Relaxed structures: IrPt3Ge2Si2

Biaxial strain was applied to IrPt3Ge2Si2 in the (001) plane. Positive strain is tensile. Indices refer to the conventional cell of the ordered crystal (Pm). The atoms and the rest of the lattice relaxed, so that the only stress is the imposed one.

IrPt3Ge2Si2 (Pm), +1% biaxial strain in the (001) plane, relaxed in PBE (VASP):
{"group": "Pm", "cell": {"a": 5.666, "b": 3.707, "c": 6.101, "beta": 90.03}, "sites": [["Ge", "1a", 0.6793, 0, 0.9169], ["Ge", "1b", 0.3216, 0.5, 0.0922], ["Ir", "1a", 0.5016, 0, 0.3155], ["Pt", "1a", 0.9976, 0, 0.2105], ["Pt", "1b", 0.0073, 0.5, 0.7893], ["Pt", "1b", 0.4997, 0.5, 0.6834], ["Si", "1a", 0.1898, 0, 0.5824], ["Si", "1b", 0.8032, 0.5, 0.4099]]}

IrPt3Ge2Si2 (Pm), +2% biaxial strain in the (001) plane, relaxed in PBE (VASP):
{"group": "Pm", "cell": {"a": 5.722, "b": 3.744, "c": 6.042, "beta": 90.11}, "sites": [["Ge", "1a", 0.679, 0, 0.0851], ["Ge", "1b", 0.3218, 0.5, 0.9056], ["Ir", "1a", 0.5006, 0, 0.6848], ["Pt", "1a", 0.9963, 0, 0.7898], ["Pt", "1b", 0.0087, 0.5, 0.2102], ["Pt", "1b", 0.5005, 0.5, 0.3166], ["Si", "1a", 0.1897, 0, 0.4163], ["Si", "1b", 0.8034, 0.5, 0.5915]]}

IrPt3Ge2Si2 (Pm), +3% biaxial strain in the (001) plane, relaxed in PBE (VASP):
{"group": "Pm", "cell": {"a": 5.778, "b": 3.78, "c": 5.984, "beta": 90.27}, "sites": [["Ge", "1a", 0.6786, 0, 0.0871], ["Ge", "1b", 0.3221, 0.5, 0.9034], ["Ir", "1a", 0.4993, 0, 0.6852], ["Pt", "1a", 0.9946, 0, 0.7901], ["Pt", "1b", 0.0104, 0.5, 0.2097], ["Pt", "1b", 0.5016, 0.5, 0.3167], ["Si", "1a", 0.1893, 0, 0.4151], ["Si", "1b", 0.8041, 0.5, 0.5928]]}

IrPt3Ge2Si2 (Pm), +3% biaxial strain in the (001) plane, other dimensions held, relaxed in PBE (VASP):
{"group": "Pm", "cell": {"a": 5.778, "b": 3.78, "c": 6.161, "beta": 90.19}, "sites": [["Ge", "1a", 0.6803, 0, 0.9159], ["Ge", "1b", 0.3191, 0.5, 0.0947], ["Ir", "1a", 0.497, 0, 0.3147], ["Pt", "1a", 0.9917, 0, 0.215], ["Pt", "1b", 0.0144, 0.5, 0.7847], ["Pt", "1b", 0.505, 0.5, 0.6836], ["Si", "1a", 0.193, 0, 0.5824], ["Si", "1b", 0.7995, 0.5, 0.409]]}
